Relaxed structures: Ti2VGe6

One point defect at a time was put into Ti2VGe6: Ti vacancy; Ge vacancy (next to 5 Ge, 4 Ti and 1 V). The perfect cell has 36 atoms. Its lattice was held, and the atoms relaxed.

A neutral Ti vacancy in Ti2VGe6 (C222), 36-atom cell, relaxed in r2SCAN:
{"group": "C2", "cell": {"a": 9.72, "b": 13.414, "c": 9.747, "beta": 119.91}, "sites": [["Ge", "4c", 0.0806, 0.1677, 0.1605], ["Ge", "4c", 0.0833, 0.1643, 0.6709], ["Ge", "4c", 0.086, 0.6654, 0.6683], ["Ge", "4c", 0.0872, 0.665, 0.1688], ["Ge", "4c", 0.1561, 0.4945, 0.0792], ["Ge", "4c", 0.1645, 0.8348, 0.832], ["Ge", "4c", 0.1648, 0.3366, 0.331], ["Ge", "4c", 0.1652, 0.0005, 0.5812], ["Ge", "4c", 0.1658, 0.3358, 0.8309], ["Ge", "4c", 0.1669, 0.5002, 0.5833], ["Ge", "4c", 0.1669, 0.9999, 0.0814], ["Ge", "4c", 0.1678, 0.8347, 0.3311], ["Ti", "2a", 0, 0.8337, 0], ["Ti", "2b", 0, 0.332, 0.5], ["Ti", "2b", 0, 0.8332, 0.5], ["Ti", "4c", 0.2457, 0.6652, 0.9985], ["Ti", "4c", 0.2477, 0.1675, 0.4972], ["V", "4c", 0.0003, 0.5035, 0.2529], ["V", "4c", 0.0032, 0.9986, 0.7534]]}

A neutral Ti vacancy in Ti2VGe6 (C222), 36-atom cell, relaxed in PBEsol:
{"group": "C2", "cell": {"a": 9.657, "b": 13.359, "c": 9.677, "beta": 119.93}, "sites": [["Ge", "4c", 0.0802, 0.1685, 0.1602], ["Ge", "4c", 0.0826, 0.1647, 0.6704], ["Ge", "4c", 0.0851, 0.6654, 0.6678], ["Ge", "4c", 0.0867, 0.6648, 0.1684], ["Ge", "4c", 0.157, 0.4944, 0.0788], ["Ge", "4c", 0.1638, 0.8342, 0.8321], ["Ge", "4c", 0.1649, 0.3357, 0.8324], ["Ge", "4c", 0.1651, 0.0007, 0.5812], ["Ge", "4c", 0.1652, 0.3367, 0.3321], ["Ge", "4c", 0.1666, 0.9999, 0.0813], ["Ge", "4c", 0.1669, 0.5002, 0.5831], ["Ge", "4c", 0.1676, 0.8345, 0.3312], ["Ti", "2a", 0, 0.8334, 0], ["Ti", "2b", 0, 0.3322, 0.5], ["Ti", "2b", 0, 0.8333, 0.5], ["Ti", "4c", 0.2458, 0.6651, 0.9986], ["Ti", "4c", 0.2476, 0.1676, 0.497], ["V", "4c", 0.0003, 0.5033, 0.253], ["V", "4c", 0.0034, 0.9985, 0.7531]]}

A neutral Ge vacancy (next to 5 Ge, 4 Ti and 1 V) in Ti2VGe6 (C222), 36-atom cell, relaxed in r2SCAN:
35
Lattice="-4.8601 0 -6.7071 4.8601 0 -6.7071 -4.8601 -8.4483 0" pbc="T T T"
V -4.866 -8.444 -13.379
V -2.422 -4.217 -13.4
Ge -3.695 -7.729 -11.222
Ge -3.68 -4.888 -11.205
Ge -1.183 -3.548 -11.202
Ge -1.269 -0.676 -11.205
Ge -6.09 -7.757 -8.961
Ti -3.644 -6.345 -8.964
Ti -1.211 -2.113 -8.958
Ge 1.264 -0.739 -8.991
Ge -1.208 -4.938 -8.904
Ge 1.183 -3.571 -8.911
Ge -3.63 -3.541 -8.895
Ge -3.637 -0.725 -8.878
V -4.806 -8.428 -6.871
Ge -7.246 -7.055 -6.675
Ge -2.431 -7.067 -6.715
Ge 0.006 -5.654 -6.7
Ge -4.849 -5.628 -6.71
V -2.417 -4.245 -6.697
Ge -4.826 -2.776 -6.704
Ge 0.007 -2.756 -6.696
Ge 2.434 -1.424 -6.704
Ge -2.32 -1.368 -6.592
Ge -3.887 -7.88 -4.497
Ti -6.094 -6.3 -4.458
Ti -1.258 -6.307 -4.477
Ge -3.633 -4.941 -4.495
Ge -1.241 -3.337 -4.512
Ti -3.686 -2.139 -4.464
Ti 1.255 -2.144 -4.45
Ge -6.024 -7.797 -2.228
Ti -3.612 -6.344 -2.219
Ge -1.192 -4.878 -2.23
Ti -1.214 -2.128 -2.206

A neutral Ge vacancy (next to 5 Ge, 4 Ti and 1 V) in Ti2VGe6 (C222), 36-atom cell, relaxed in PBEsol:
35
Lattice="-4.8287 0 -6.6794 4.8287 0 -6.6794 -4.8287 -8.3863 0" pbc="T T T"
V -2.406 -4.187 -13.35
V -4.837 -8.382 -13.329
Ge -3.65 -7.685 -11.171
Ge -3.656 -4.858 -11.158
Ge -1.183 -3.517 -11.154
Ge -1.254 -0.673 -11.155
Ge -6.044 -7.693 -8.921
Ti -3.621 -6.297 -8.928
Ge -1.207 -4.91 -8.873
Ge -3.601 -3.508 -8.863
Ge 1.184 -3.539 -8.879
Ti -1.204 -2.098 -8.916
Ge 1.238 -0.733 -8.938
Ge -3.607 -0.724 -8.834
V -4.782 -8.366 -6.821
Ge -7.208 -6.986 -6.659
Ge -2.415 -7.012 -6.689
Ge -4.817 -5.59 -6.685
Ge 0.002 -5.618 -6.677
V -2.401 -4.211 -6.671
Ge -4.791 -2.749 -6.678
Ge 0.011 -2.746 -6.671
Ge 2.419 -1.418 -6.675
Ge -2.295 -1.349 -6.542
Ge -3.861 -7.817 -4.474
Ti -1.244 -6.265 -4.456
Ge -3.605 -4.909 -4.478
Ge -1.238 -3.317 -4.491
Ti -6.055 -6.254 -4.445
Ti -3.663 -2.119 -4.44
Ti 1.239 -2.124 -4.431
Ge -5.99 -7.751 -2.244
Ti -3.594 -6.297 -2.219
Ge -1.189 -4.846 -2.226
Ti -1.207 -2.107 -2.202
